Relaxed structures: BaSrHf2O6

In BaSrHf2O6, every Sr atom was replaced by Ca, Sn or Pb. Each began in the structure of BaSrHf2O6, and the atoms and the lattice relaxed within its symmetry.

BaSrHf2O6 (P4/mmm), unstable to distortion according to a learned potential, relaxed in LAK (VASP):
{"group": "P4/mmm", "cell": {"a": 5.887, "c": 4.16}, "sites": [["Ba", "1d", 0.5, 0.5, 0.5], ["Hf", "2f", 0, 0.5, 0], ["O", "2e", 0, 0.5, 0.5], ["O", "4j", 0.2468, 0.2468, 0], ["Sr", "1b", 0, 0, 0.5]]}

BaCaHf2O6 (P4/mmm), unstable to distortion according to a learned potential, relaxed in r2SCAN (our DFT code):
{"group": "P4/mmm", "cell": {"a": 5.843, "c": 4.126}, "sites": [["Ba", "1d", 0.5, 0.5, 0.5], ["Ca", "1b", 0, 0, 0.5], ["Hf", "2f", 0, 0.5, 0], ["O", "2e", 0, 0.5, 0.5], ["O", "4j", 0.2455, 0.2455, 0]]}

BaCaHf2O6 (P4/mmm), unstable to distortion according to a learned potential, relaxed in LAK (VASP):
{"group": "P4/mmm", "cell": {"a": 5.862, "c": 4.139}, "sites": [["Ba", "1d", 0.5, 0.5, 0.5], ["Ca", "1b", 0, 0, 0.5], ["Hf", "2f", 0, 0.5, 0], ["O", "2e", 0, 0.5, 0.5], ["O", "4j", 0.2453, 0.2453, 0]]}

BaSnHf2O6 (P4/mmm), unstable to distortion according to a learned potential, relaxed in r2SCAN (our DFT code):
{"group": "P4/mmm", "cell": {"a": 5.866, "c": 4.151}, "sites": [["Ba", "1d", 0.5, 0.5, 0.5], ["Hf", "2f", 0, 0.5, 0], ["O", "2e", 0, 0.5, 0.5], ["O", "4j", 0.2499, 0.2499, 0], ["Sn", "1b", 0, 0, 0.5]]}

BaSnHf2O6 (P4/mmm), unstable to distortion according to a learned potential, relaxed in PBEsol (our DFT code):
{"group": "P4/mmm", "cell": {"a": 5.843, "c": 4.135}, "sites": [["Ba", "1d", 0.5, 0.5, 0.5], ["Hf", "2f", 0, 0.5, 0], ["O", "2e", 0, 0.5, 0.5], ["O", "4j", 0.2503, 0.2503, 0], ["Sn", "1b", 0, 0, 0.5]]}

BaSnHf2O6 (P4/mmm), unstable to distortion according to a learned potential, relaxed in LAK (VASP):
{"group": "P4/mmm", "cell": {"a": 5.894, "c": 4.171}, "sites": [["Ba", "1d", 0.5, 0.5, 0.5], ["Hf", "2f", 0, 0.5, 0], ["O", "2e", 0, 0.5, 0.5], ["O", "4j", 0.2498, 0.2498, 0], ["Sn", "1b", 0, 0, 0.5]]}

BaPbHf2O6 (P4/mmm), unstable to distortion according to a learned potential, relaxed in r2SCAN (our DFT code):
{"group": "P4/mmm", "cell": {"a": 5.875, "c": 4.156}, "sites": [["Ba", "1d", 0.5, 0.5, 0.5], ["Hf", "2f", 0, 0.5, 0], ["O", "2e", 0, 0.5, 0.5], ["O", "4j", 0.25, 0.25, 0], ["Pb", "1b", 0, 0, 0.5]]}

BaPbHf2O6 (P4/mmm), unstable to distortion according to a learned potential, relaxed in PBEsol (our DFT code):
{"group": "P4/mmm", "cell": {"a": 5.851, "c": 4.14}, "sites": [["Ba", "1d", 0.5, 0.5, 0.5], ["Hf", "2f", 0, 0.5, 0], ["O", "2e", 0, 0.5, 0.5], ["O", "4j", 0.2506, 0.2506, 0], ["Pb", "1b", 0, 0, 0.5]]}

BaPbHf2O6 (P4/mmm), unstable to distortion according to a learned potential, relaxed in LAK (VASP):
{"group": "P4/mmm", "cell": {"a": 5.898, "c": 4.172}, "sites": [["Ba", "1d", 0.5, 0.5, 0.5], ["Hf", "2f", 0, 0.5, 0], ["O", "2e", 0, 0.5, 0.5], ["O", "4j", 0.2496, 0.2496, 0], ["Pb", "1b", 0, 0, 0.5]]}

BaCaHf2O6 (P4/mmm), held on the lattice of BaSrHf2O6, relaxed in r2SCAN (our DFT code):
{"group": "P4/mmm", "cell": {"a": 5.867, "c": 4.146}, "sites": [["Ba", "1d", 0.5, 0.5, 0.5], ["Ca", "1b", 0, 0, 0.5], ["Hf", "2f", 0, 0.5, 0], ["O", "2e", 0, 0.5, 0.5], ["O", "4j", 0.2457, 0.2457, 0]]}

BaCaHf2O6 (P4/mmm), held on the lattice of BaSrHf2O6, relaxed in PBEsol (our DFT code):
{"group": "P4/mmm", "cell": {"a": 5.844, "c": 4.13}, "sites": [["Ba", "1d", 0.5, 0.5, 0.5], ["Ca", "1b", 0, 0, 0.5], ["Hf", "2f", 0, 0.5, 0], ["O", "2e", 0, 0.5, 0.5], ["O", "4j", 0.2461, 0.2461, 0]]}

BaCaHf2O6 (P4/mmm), held on the lattice of BaSrHf2O6, relaxed in LAK (VASP):
{"group": "P4/mmm", "cell": {"a": 5.887, "c": 4.16}, "sites": [["Ba", "1d", 0.5, 0.5, 0.5], ["Ca", "1b", 0, 0, 0.5], ["Hf", "2f", 0, 0.5, 0], ["O", "2e", 0, 0.5, 0.5], ["O", "4j", 0.2455, 0.2455, 0]]}
